C13P2 (R-3m)

This crystal was modelled from B13N2 (R-3m) by replacing N by P, then replacing B by C.

Method
We optimised the atoms and lattice with plane-wave r2SCAN in VASP, keeping the symmetry. We then ran the hybrid HSE06 (VASP) on the result. For comparison we relaxed it with PBEsol (VASP).

Computing times, on virtual CPUs of a shared Intel Xeon server
Method | k-points | One run
r2SCAN (VASP) | 7×7×7 | 2.3 min on 2 CPUs
PBEsol (VASP) | 7×7×7 | 85 s on 1 CPU
r2SCAN-L (VASP) | 7×7×7 | 2.2 min on 1 CPU
HSE06 (VASP) | 6×6×6 | 9.1 min on 16 CPUs
RPA@r2SCAN (VASP) | n/a | 26 min on 16 CPUs
One run is the wall time to compute the 15-atom cell from scratch, at fixed geometry with those k-points, plus any analysis of its bands, orbitals and charges, which differs between methods. HSE06 (VASP) takes its exact exchange from every second k-point along each axis. The RPA's time for a cell covers about twenty starts of its program, on the primitive cell and several k-meshes, which count as one run.

An atom moved by 1.2 Å as the cell relaxed, so its bonds may not be those that it was built with. The cell's proportions changed by 24% as it relaxed. The formation energy's elemental references include diamond-cubic C and orthorhombic P.

Properties
Band gap (eV): r2SCAN gives 1.72, HSE06 gives 2.60, PBEsol gives 1.34
Formation energy (eV/atom): r2SCAN gives 0.758, PBEsol gives 0.755
Volume per atom (Å³): r2SCAN gives 7.14, PBEsol gives 7.09

In r2SCAN the gap is indirect; the valence edge is mainly C p; the conduction edge is mainly C p.

Stability
At 0 K, the machine-learned potential PET-MAD-S 1.6 finds no imaginary vibration at the zone centre. In r2SCAN it is unstable against its elements. The RPA's numerical error is about 5 meV per atom in a crystal with a clear gap and 15 in one without, or at times three times that, so it doesn't resolve smaller differences. In RPA@r2SCAN (VASP), at the r2SCAN geometry, this crystal's formation energy from the elements is 0.784 eV/atom.

Structure
The crystal is trigonal (R-3m). Its primitive cell in extended XYZ format, in Å:
15
Lattice="2.6289 1.5178 4.4707 -2.6289 1.5178 4.4707 0 -3.0356 4.4707" pbc="T T T"
C 0 0 0
C 0.818 -0.472 3.91
C -0.818 0.472 9.502
C 0 0.945 3.91
C 0 -0.945 9.502
C -0.818 -0.472 3.91
C 0.818 0.472 9.502
C -1.295 0.748 6.913
C 1.295 -0.748 6.5
C 0 -1.495 6.913
C 0 1.495 6.5
C 1.295 0.748 6.913
C -1.295 -0.748 6.5
P 0 0 1.535
P 0 0 11.877